Relaxed structures: TiCu2Al

Biaxial strain was applied to TiCu2Al in the (110) plane. Positive strain is tensile. The atoms and the rest of the lattice relaxed, so that the only stress is the imposed one.

TiCu2Al (Fm-3m), relaxed in r2SCAN+D3(BJ)-ATM (our DFT code):
{"group": "Fm-3m", "cell": {"a": 5.957}, "sites": [["Al", "4b", 0, 0, 0.5], ["Cu", "8c", 0.25, 0.25, 0.25], ["Ti", "4a", 0, 0, 0]]}

TiCu2Al (Fm-3m), -1% biaxial strain in the (110) plane, relaxed in r2SCAN (our DFT code):
{"group": "Immm", "cell": {"a": 4.187, "b": 4.257, "c": 5.921}, "sites": [["Al", "2c", 0, 0, 0.5], ["Cu", "4j", 0, 0.5, 0.2489], ["Ti", "2a", 0, 0, 0]]}

TiCu2Al (Fm-3m), -1% biaxial strain in the (110) plane, relaxed in PBEsol (our DFT code):
{"group": "Immm", "cell": {"a": 4.17, "b": 4.241, "c": 5.898}, "sites": [["Al", "2c", 0, 0, 0.5], ["Cu", "4j", 0, 0.5, 0.2489], ["Ti", "2a", 0, 0, 0]]}

TiCu2Al (Fm-3m), -1% biaxial strain in the (110) plane, relaxed in r2SCAN+D3(BJ)-ATM (our DFT code):
{"group": "Immm", "cell": {"a": 4.17, "b": 4.24, "c": 5.897}, "sites": [["Al", "2c", 0, 0, 0.5], ["Cu", "4j", 0, 0.5, 0.2489], ["Ti", "2a", 0, 0, 0]]}

TiCu2Al (Fm-3m), -1% biaxial strain in the (110) plane, relaxed in r2SCAN-L (VASP):
{"group": "Immm", "cell": {"a": 4.195, "b": 4.266, "c": 5.933}, "sites": [["Al", "2c", 0, 0, 0.5], ["Cu", "4j", 0, 0.5, 0.2488], ["Ti", "2a", 0, 0, 0]]}

TiCu2Al (Fm-3m), -1% biaxial strain in the (110) plane, relaxed in HSE06 (our DFT code):
{"group": "Immm", "cell": {"a": 4.204, "b": 4.275, "c": 5.946}, "sites": [["Al", "2c", 0, 0, 0.5], ["Cu", "4j", 0, 0.5, 0.2487], ["Ti", "2a", 0, 0, 0]]}

TiCu2Al (Fm-3m), -1% biaxial strain in the (110) plane, relaxed in HISS (our DFT code):
{"group": "Immm", "cell": {"a": 4.191, "b": 4.262, "c": 5.927}, "sites": [["Al", "2c", 0, 0, 0.5], ["Cu", "4j", 0, 0.5, 0.2487], ["Ti", "2a", 0, 0, 0]]}

TiCu2Al (Fm-3m), +1% biaxial strain in the (110) plane, relaxed in r2SCAN (our DFT code):
{"group": "Immm", "cell": {"a": 4.201, "b": 4.271, "c": 6.04}, "sites": [["Al", "2c", 0, 0, 0.5], ["Cu", "4j", 0, 0.5, 0.2487], ["Ti", "2a", 0, 0, 0]]}

TiCu2Al (Fm-3m), +1% biaxial strain in the (110) plane, relaxed in PBEsol (our DFT code):
{"group": "Immm", "cell": {"a": 4.184, "b": 4.254, "c": 6.017}, "sites": [["Al", "2c", 0, 0, 0.5], ["Cu", "4j", 0, 0.5, 0.2487], ["Ti", "2a", 0, 0, 0]]}

TiCu2Al (Fm-3m), +1% biaxial strain in the (110) plane, relaxed in r2SCAN+D3(BJ)-ATM (our DFT code):
{"group": "Immm", "cell": {"a": 4.185, "b": 4.254, "c": 6.017}, "sites": [["Al", "2c", 0, 0, 0.5], ["Cu", "4j", 0, 0.5, 0.2488], ["Ti", "2a", 0, 0, 0]]}

TiCu2Al (Fm-3m), +1% biaxial strain in the (110) plane, relaxed in r2SCAN-L (VASP):
{"group": "Immm", "cell": {"a": 4.21, "b": 4.28, "c": 6.053}, "sites": [["Al", "2c", 0, 0, 0.5], ["Cu", "4j", 0, 0.5, 0.2488], ["Ti", "2a", 0, 0, 0]]}

TiCu2Al (Fm-3m), +1% biaxial strain in the (110) plane, relaxed in HSE06 (our DFT code):
{"group": "Immm", "cell": {"a": 4.218, "b": 4.289, "c": 6.066}, "sites": [["Al", "2c", 0, 0, 0.5], ["Cu", "4j", 0, 0.5, 0.2486], ["Ti", "2a", 0, 0, 0]]}

TiCu2Al (Fm-3m), +1% biaxial strain in the (110) plane, relaxed in HISS (our DFT code):
{"group": "Immm", "cell": {"a": 4.205, "b": 4.276, "c": 6.047}, "sites": [["Al", "2c", 0, 0, 0.5], ["Cu", "4j", 0, 0.5, 0.2487], ["Ti", "2a", 0, 0, 0]]}

TiCu2Al (Fm-3m), +2% biaxial strain in the (110) plane, relaxed in r2SCAN (our DFT code):
{"group": "Immm", "cell": {"a": 4.172, "b": 4.313, "c": 6.1}, "sites": [["Al", "2c", 0, 0, 0.5], ["Cu", "4j", 0, 0.5, 0.2474], ["Ti", "2a", 0, 0, 0]]}

TiCu2Al (Fm-3m), +2% biaxial strain in the (110) plane, relaxed in PBEsol (our DFT code):
{"group": "Immm", "cell": {"a": 4.156, "b": 4.297, "c": 6.076}, "sites": [["Al", "2c", 0, 0, 0.5], ["Cu", "4j", 0, 0.5, 0.2474], ["Ti", "2a", 0, 0, 0]]}

TiCu2Al (Fm-3m), +2% biaxial strain in the (110) plane, relaxed in LDA (VASP):
{"group": "Immm", "cell": {"a": 4.116, "b": 4.257, "c": 6.02}, "sites": [["Al", "2c", 0, 0, 0.5], ["Cu", "4j", 0, 0.5, 0.2474], ["Ti", "2a", 0, 0, 0]]}

TiCu2Al (Fm-3m), +2% biaxial strain in the (110) plane, relaxed in r2SCAN+D3(BJ)-ATM (our DFT code):
{"group": "Immm", "cell": {"a": 4.157, "b": 4.297, "c": 6.076}, "sites": [["Al", "2c", 0, 0, 0.5], ["Cu", "4j", 0, 0.5, 0.2475], ["Ti", "2a", 0, 0, 0]]}

TiCu2Al (Fm-3m), +2% biaxial strain in the (110) plane, relaxed in r2SCAN-L (VASP):
{"group": "Immm", "cell": {"a": 4.184, "b": 4.323, "c": 6.113}, "sites": [["Al", "2c", 0, 0, 0.5], ["Cu", "4j", 0, 0.5, 0.2477], ["Ti", "2a", 0, 0, 0]]}

TiCu2Al (Fm-3m), +2% biaxial strain in the (110) plane, relaxed in HSE06 (our DFT code):
{"group": "Immm", "cell": {"a": 4.19, "b": 4.332, "c": 6.126}, "sites": [["Al", "2c", 0, 0, 0.5], ["Cu", "4j", 0, 0.5, 0.2471], ["Ti", "2a", 0, 0, 0]]}

TiCu2Al (Fm-3m), +2% biaxial strain in the (110) plane, relaxed in HISS (our DFT code):
{"group": "Immm", "cell": {"a": 4.177, "b": 4.318, "c": 6.107}, "sites": [["Al", "2c", 0, 0, 0.5], ["Cu", "4j", 0, 0.5, 0.2473], ["Ti", "2a", 0, 0, 0]]}

TiCu2Al (Fm-3m), +2% biaxial strain in the (110) plane, other dimensions held, relaxed in r2SCAN (our DFT code):
{"group": "Immm", "cell": {"a": 4.229, "b": 4.313, "c": 6.1}, "sites": [["Al", "2c", 0, 0, 0.5], ["Cu", "4j", 0, 0.5, 0.2484], ["Ti", "2a", 0, 0, 0]]}

TiCu2Al (Fm-3m), +2% biaxial strain in the (110) plane, other dimensions held, relaxed in PBEsol (our DFT code):
{"group": "Immm", "cell": {"a": 4.212, "b": 4.297, "c": 6.076}, "sites": [["Al", "2c", 0, 0, 0.5], ["Cu", "4j", 0, 0.5, 0.2484], ["Ti", "2a", 0, 0, 0]]}

TiCu2Al (Fm-3m), +2% biaxial strain in the (110) plane, other dimensions held, relaxed in r2SCAN+D3(BJ)-ATM (our DFT code):
{"group": "Immm", "cell": {"a": 4.212, "b": 4.297, "c": 6.076}, "sites": [["Al", "2c", 0, 0, 0.5], ["Cu", "4j", 0, 0.5, 0.2485], ["Ti", "2a", 0, 0, 0]]}

TiCu2Al (Fm-3m), +2% biaxial strain in the (110) plane, other dimensions held, relaxed in r2SCAN-L (VASP):
{"group": "Immm", "cell": {"a": 4.238, "b": 4.323, "c": 6.113}, "sites": [["Al", "2c", 0, 0, 0.5], ["Cu", "4j", 0, 0.5, 0.2487], ["Ti", "2a", 0, 0, 0]]}

TiCu2Al (Fm-3m), +2% biaxial strain in the (110) plane, other dimensions held, relaxed in HSE06 (our DFT code):
{"group": "Immm", "cell": {"a": 4.247, "b": 4.332, "c": 6.126}, "sites": [["Al", "2c", 0, 0, 0.5], ["Cu", "4j", 0, 0.5, 0.2483], ["Ti", "2a", 0, 0, 0]]}

TiCu2Al (Fm-3m), +2% biaxial strain in the (110) plane, other dimensions held, relaxed in HISS (our DFT code):
{"group": "Immm", "cell": {"a": 4.234, "b": 4.318, "c": 6.107}, "sites": [["Al", "2c", 0, 0, 0.5], ["Cu", "4j", 0, 0.5, 0.2484], ["Ti", "2a", 0, 0, 0]]}
